Relaxed structures: Pd2Se3

Sheets with different numbers of (010) layers were taken from layered Pd2Se3, stacked as in the bulk. Each sheet stands free in vacuum, and its atoms and in-plane lattice relaxed.

Pd2Se3 (Cmcm), relaxed in HSE06+D3 (VASP):
{"group": "Cmcm", "cell": {"a": 6.081, "b": 12.768, "c": 5.868}, "sites": [["Pd", "8d", 0.25, 0.25, 0], ["Se", "4c", 0, 0.1449, 0.75], ["Se", "8g", 0.1933, 0.3991, 0.75]]}

Pd2Se3 (Cmcm), relaxed in rVV10 (our DFT code):
{"group": "Cmcm", "cell": {"a": 6.284, "b": 12.578, "c": 5.938}, "sites": [["Pd", "8d", 0.25, 0.25, 0], ["Se", "4c", 0, 0.1402, 0.75], ["Se", "8g", 0.1937, 0.4065, 0.75]]}

Pd2Se3 (Cmcm), relaxed in r2SCAN+D3(BJ) (our DFT code):
{"group": "Cmcm", "cell": {"a": 6.103, "b": 12.681, "c": 5.844}, "sites": [["Pd", "8d", 0.25, 0.25, 0], ["Se", "4c", 0, 0.143, 0.75], ["Se", "8g", 0.1942, 0.402, 0.75]]}

A sheet of Pd2Se3 (Cmcm), 1 layer, relaxed in HSE06+D3 (VASP):
10
Lattice="6.0227 0 0 0 5.8953 0 0 0 16.9371" pbc="T T F"
Se 1.835 1.474 6.568
Se 4.188 1.474 6.568
Se 0 4.421 7.109
Pd 1.506 0 8.469
Pd 4.517 0 8.469
Pd 1.506 2.948 8.469
Pd 4.517 2.948 8.469
Se 3.011 1.474 9.828
Se 1.176 4.421 10.369
Se 4.846 4.421 10.369

A sheet of Pd2Se3 (Cmcm), 1 layer, relaxed in rVV10 (our DFT code):
10
Lattice="6.1324 0 0 0 5.9999 0 0 0 16.9371" pbc="T T F"
Se 1.851 1.5 6.516
Se 4.282 1.5 6.516
Se 0 4.5 7.057
Pd 1.533 0 8.469
Pd 4.599 0 8.469
Pd 1.533 3 8.469
Pd 4.599 3 8.469
Se 3.066 1.5 9.88
Se 1.216 4.5 10.422
Se 4.917 4.5 10.422

A sheet of Pd2Se3 (Cmcm), 1 layer, relaxed in r2SCAN+D3(BJ) (our DFT code):
10
Lattice="6.0091 0 0 0 5.9055 0 0 0 16.9371" pbc="T T F"
Se 1.819 1.476 6.553
Se 4.19 1.476 6.553
Se 0 4.429 7.09
Pd 1.502 0 8.469
Pd 4.507 0 8.469
Pd 1.502 2.953 8.469
Pd 4.507 2.953 8.469
Se 3.005 1.476 9.847
Se 1.186 4.429 10.384
Se 4.824 4.429 10.384

A sheet of Pd2Se3 (Cmcm), 2 layers, relaxed in HSE06+D3 (VASP):
20
Lattice="6.0465 0 0 0 5.8819 0 0 0 23.2186" pbc="T T F"
Se 1.847 1.47 6.489
Se 4.199 1.47 6.489
Se 0 4.411 7.035
Pd 1.51 0 8.393
Pd 4.536 0 8.393
Pd 1.51 2.941 8.393
Pd 4.536 2.941 8.393
Se 3.023 1.47 9.739
Se 1.175 4.411 10.295
Se 4.871 4.411 10.295
Se 1.175 1.47 12.924
Se 4.871 1.47 12.924
Se 3.023 4.411 13.479
Pd 1.51 0 14.826
Pd 4.536 0 14.826
Pd 1.51 2.941 14.826
Pd 4.536 2.941 14.826
Se 0 1.47 16.184
Se 1.847 4.411 16.729
Se 4.199 4.411 16.729

A sheet of Pd2Se3 (Cmcm), 2 layers, relaxed in rVV10 (our DFT code):
20
Lattice="6.2024 0 0 0 5.9668 0 0 0 23.2186" pbc="T T F"
Se 1.885 1.492 6.48
Se 4.317 1.492 6.48
Se 0 4.475 7.034
Pd 1.547 0 8.439
Pd 4.655 0 8.439
Pd 1.547 2.983 8.439
Pd 4.655 2.983 8.439
Se 3.101 1.492 9.829
Se 1.216 4.475 10.404
Se 4.986 4.475 10.404
Se 1.216 1.492 12.815
Se 4.986 1.492 12.815
Se 3.101 4.475 13.39
Pd 1.547 0 14.78
Pd 4.655 0 14.78
Pd 1.547 2.984 14.78
Pd 4.655 2.984 14.78
Se 0 1.492 16.184
Se 1.885 4.475 16.738
Se 4.317 4.475 16.738

A sheet of Pd2Se3 (Cmcm), 2 layers, relaxed in r2SCAN+D3(BJ) (our DFT code):
20
Lattice="6.0522 0 0 0 5.8745 0 0 0 23.2186" pbc="T T F"
Se 1.84 1.469 6.501
Se 4.212 1.469 6.501
Se 0 4.406 7.047
Pd 1.511 0.001 8.422
Pd 4.542 0.001 8.422
Pd 1.511 2.937 8.422
Pd 4.542 2.937 8.422
Se 3.026 1.469 9.783
Se 1.185 4.406 10.345
Se 4.867 4.406 10.345
Se 1.185 1.469 12.874
Se 4.867 1.469 12.874
Se 3.026 4.406 13.435
Pd 1.511 -0.001 14.797
Pd 4.542 -0.001 14.797
Pd 1.511 2.938 14.797
Pd 4.542 2.938 14.797
Se 0 1.469 16.172
Se 1.84 4.406 16.718
Se 4.212 4.406 16.718

A sheet of Pd2Se3 (Cmcm), 3 layers, relaxed in HSE06+D3 (VASP):
30
Lattice="6.0575 0 0 0 5.8772 0 0 0 29.5001" pbc="T T F"
Se 1.853 1.469 6.46
Se 4.205 1.469 6.46
Se 0 4.408 7.008
Pd 1.512 0.001 8.364
Pd 4.545 0.001 8.364
Pd 1.512 2.938 8.364
Pd 4.545 2.938 8.364
Se 3.029 1.469 9.707
Se 1.175 4.408 10.265
Se 4.882 4.408 10.265
Se 1.175 1.469 12.848
Se 4.883 1.469 12.848
Se 3.029 4.408 13.406
Pd 1.514 0 14.75
Pd 4.543 0 14.75
Pd 1.514 2.939 14.75
Pd 4.543 2.939 14.75
Se 0 1.469 16.094
Se 1.854 4.408 16.653
Se 4.204 4.408 16.653
Se 1.854 1.469 19.235
Se 4.204 1.469 19.235
Se 0 4.408 19.793
Pd 1.517 -0.001 21.137
Pd 4.541 -0.001 21.137
Pd 1.517 2.939 21.137
Pd 4.541 2.939 21.137
Se 3.029 1.469 22.492
Se 1.176 4.408 23.04
Se 4.881 4.408 23.04

A sheet of Pd2Se3 (Cmcm), 3 layers, relaxed in rVV10 (our DFT code):
30
Lattice="6.2293 0 0 0 5.956 0 0 0 29.5001" pbc="T T F"
Se 1.898 1.489 6.469
Se 4.331 1.489 6.469
Se 0 4.467 7.028
Pd 1.554 0 8.429
Pd 4.675 0 8.429
Pd 1.554 2.978 8.429
Pd 4.675 2.978 8.429
Se 3.115 1.489 9.816
Se 1.217 4.467 10.395
Se 5.012 4.467 10.395
Se 1.217 1.489 12.783
Se 5.012 1.489 12.783
Se 3.115 4.467 13.363
Pd 1.557 0 14.75
Pd 4.672 0 14.75
Pd 1.557 2.978 14.75
Pd 4.672 2.978 14.75
Se 0 1.489 16.138
Se 1.898 4.467 16.717
Se 4.331 4.467 16.717
Se 1.898 1.489 19.105
Se 4.331 1.489 19.105
Se 0 4.467 19.685
Pd 1.561 0 21.071
Pd 4.669 0 21.071
Pd 1.561 2.978 21.071
Pd 4.669 2.978 21.071
Se 3.115 1.489 22.472
Se 1.217 4.467 23.031
Se 5.013 4.467 23.031

A sheet of Pd2Se3 (Cmcm), 3 layers, relaxed in r2SCAN+D3(BJ) (our DFT code):
30
Lattice="6.0697 0 0 0 5.8638 0 0 0 29.5001" pbc="T T F"
Se 1.849 1.466 6.467
Se 4.22 1.466 6.467
Se 0 4.398 7.016
Pd 1.515 0.001 8.39
Pd 4.555 0.001 8.39
Pd 1.515 2.931 8.39
Pd 4.555 2.931 8.39
Se 3.035 1.466 9.749
Se 1.185 4.398 10.314
Se 4.885 4.398 10.314
Se 1.185 1.466 12.825
Se 4.885 1.466 12.825
Se 3.035 4.398 13.39
Pd 1.517 0 14.75
Pd 4.552 0 14.75
Pd 1.517 2.932 14.75
Pd 4.552 2.932 14.75
Se 0 1.466 16.11
Se 1.85 4.398 16.675
Se 4.22 4.398 16.675
Se 1.85 1.466 19.186
Se 4.22 1.466 19.186
Se 0 4.398 19.751
Pd 1.52 2.932 21.11
Pd 4.55 2.932 21.11
Pd 1.52 5.863 21.11
Pd 4.55 5.863 21.11
Se 3.035 1.466 22.484
Se 1.186 4.398 23.033
Se 4.884 4.398 23.033
